Relaxed structures: Bi2OS2

In Bi2OS2, every Bi atom was replaced by Sc, As, Y or La. Each began in the structure of Bi2OS2, and the atoms and the lattice relaxed within its symmetry.

Bi2OS2 (P4/nmm), relaxed in HSE06+D3(BJ) (our DFT code):
{"group": "P4/nmm", "origin": 2, "cell": {"a": 3.907, "c": 13.656}, "sites": [["Bi", "2c", 0.25, 0.25, 0.3686], ["Bi", "2c", 0.25, 0.25, 0.9088], ["O", "2a", 0.25, 0.75, 0], ["S", "2c", 0.25, 0.25, 0.1874], ["S", "2c", 0.25, 0.25, 0.608]]}

Bi2OS2 (P4/nmm), relaxed in vdW-DF-C09 (SIESTA):
{"group": "P4/nmm", "origin": 2, "cell": {"a": 3.978, "c": 13.771}, "sites": [["Bi", "2c", 0.25, 0.25, 0.37], ["Bi", "2c", 0.25, 0.25, 0.9069], ["O", "2a", 0.25, 0.75, 0], ["S", "2c", 0.25, 0.25, 0.1851], ["S", "2c", 0.25, 0.25, 0.6044]]}

Sc2OS2 (P4/nmm), relaxed in rVV10 (our DFT code):
{"group": "P4/nmm", "origin": 2, "cell": {"a": 3.649, "c": 13.204}, "sites": [["O", "2a", 0.25, 0.75, 0], ["S", "2c", 0.25, 0.25, 0.1963], ["S", "2c", 0.25, 0.25, 0.5907], ["Sc", "2c", 0.25, 0.25, 0.375], ["Sc", "2c", 0.25, 0.25, 0.9213]]}

Sc2OS2 (P4/nmm), relaxed in HSE06+D3(BJ) (our DFT code):
{"group": "P4/nmm", "origin": 2, "cell": {"a": 3.586, "c": 12.867}, "sites": [["O", "2a", 0.25, 0.75, 0], ["S", "2c", 0.25, 0.25, 0.1957], ["S", "2c", 0.25, 0.25, 0.59], ["Sc", "2c", 0.25, 0.25, 0.3753], ["Sc", "2c", 0.25, 0.25, 0.9207]]}

As2OS2 (P4/nmm), unstable to distortion according to a learned potential, relaxed in rVV10 (our DFT code):
{"group": "P4/nmm", "origin": 2, "cell": {"a": 3.658, "c": 13.272}, "sites": [["As", "2c", 0.25, 0.25, 0.3609], ["As", "2c", 0.25, 0.25, 0.9129], ["O", "2a", 0.25, 0.75, 0], ["S", "2c", 0.25, 0.25, 0.1902], ["S", "2c", 0.25, 0.25, 0.61]]}

As2OS2 (P4/nmm), unstable to distortion according to a learned potential, relaxed in HSE06+D3(BJ) (our DFT code):
{"group": "P4/nmm", "origin": 2, "cell": {"a": 3.537, "c": 12.71}, "sites": [["As", "2c", 0.25, 0.25, 0.3633], ["As", "2c", 0.25, 0.25, 0.9114], ["O", "2a", 0.25, 0.75, 0], ["S", "2c", 0.25, 0.25, 0.1896], ["S", "2c", 0.25, 0.25, 0.6127]]}

Y2OS2 (P4/nmm), unstable to distortion according to a learned potential, relaxed in rVV10 (our DFT code):
{"group": "P4/nmm", "origin": 2, "cell": {"a": 3.879, "c": 13.899}, "sites": [["O", "2a", 0.25, 0.75, 0], ["S", "2c", 0.25, 0.25, 0.1938], ["S", "2c", 0.25, 0.25, 0.5902], ["Y", "2c", 0.25, 0.25, 0.3741], ["Y", "2c", 0.25, 0.25, 0.9181]]}

Y2OS2 (P4/nmm), unstable to distortion according to a learned potential, relaxed in HSE06+D3(BJ) (our DFT code):
{"group": "P4/nmm", "origin": 2, "cell": {"a": 3.813, "c": 13.588}, "sites": [["O", "2a", 0.25, 0.75, 0], ["S", "2c", 0.25, 0.25, 0.1932], ["S", "2c", 0.25, 0.25, 0.5897], ["Y", "2c", 0.25, 0.25, 0.374], ["Y", "2c", 0.25, 0.25, 0.9179]]}

La2OS2 (P4/nmm), unstable to distortion according to a learned potential, relaxed in rVV10 (our DFT code):
{"group": "P4/nmm", "origin": 2, "cell": {"a": 4.124, "c": 14.441}, "sites": [["La", "2c", 0.25, 0.25, 0.3734], ["La", "2c", 0.25, 0.25, 0.9145], ["O", "2a", 0.25, 0.75, 0], ["S", "2c", 0.25, 0.25, 0.1913], ["S", "2c", 0.25, 0.25, 0.5918]]}

La2OS2 (P4/nmm), unstable to distortion according to a learned potential, relaxed in HSE06+D3(BJ) (our DFT code):
{"group": "P4/nmm", "origin": 2, "cell": {"a": 4.045, "c": 14.156}, "sites": [["La", "2c", 0.25, 0.25, 0.3726], ["La", "2c", 0.25, 0.25, 0.9144], ["O", "2a", 0.25, 0.75, 0], ["S", "2c", 0.25, 0.25, 0.1906], ["S", "2c", 0.25, 0.25, 0.5913]]}

La2OS2 (P4/nmm), unstable to distortion according to a learned potential, relaxed in vdW-DF-C09 (SIESTA):
{"group": "P4/nmm", "origin": 2, "cell": {"a": 4.069, "c": 14.096}, "sites": [["La", "2c", 0.25, 0.25, 0.3737], ["La", "2c", 0.25, 0.25, 0.9132], ["O", "2a", 0.25, 0.75, 0], ["S", "2c", 0.25, 0.25, 0.1884], ["S", "2c", 0.25, 0.25, 0.5925]]}

Y2OS2 (P4/nmm), held on the lattice of Bi2OS2, relaxed in r2SCAN+D3(BJ) (our DFT code):
{"group": "P4/nmm", "origin": 2, "cell": {"a": 3.945, "c": 13.913}, "sites": [["O", "2a", 0.25, 0.75, 0], ["S", "2c", 0.25, 0.25, 0.1939], ["S", "2c", 0.25, 0.25, 0.5906], ["Y", "2c", 0.25, 0.25, 0.3738], ["Y", "2c", 0.25, 0.25, 0.9216]]}

Y2OS2 (P4/nmm), held on the lattice of Bi2OS2, relaxed in rVV10 (our DFT code):
{"group": "P4/nmm", "origin": 2, "cell": {"a": 4.009, "c": 14.158}, "sites": [["O", "2a", 0.25, 0.75, 0], ["S", "2c", 0.25, 0.25, 0.1946], ["S", "2c", 0.25, 0.25, 0.5904], ["Y", "2c", 0.25, 0.25, 0.3736], ["Y", "2c", 0.25, 0.25, 0.9224]]}

Y2OS2 (P4/nmm), held on the lattice of Bi2OS2, relaxed in HSE06+D3(BJ) (our DFT code):
{"group": "P4/nmm", "origin": 2, "cell": {"a": 3.907, "c": 13.655}, "sites": [["O", "2a", 0.25, 0.75, 0], ["S", "2c", 0.25, 0.25, 0.1933], ["S", "2c", 0.25, 0.25, 0.5908], ["Y", "2c", 0.25, 0.25, 0.3745], ["Y", "2c", 0.25, 0.25, 0.9205]]}
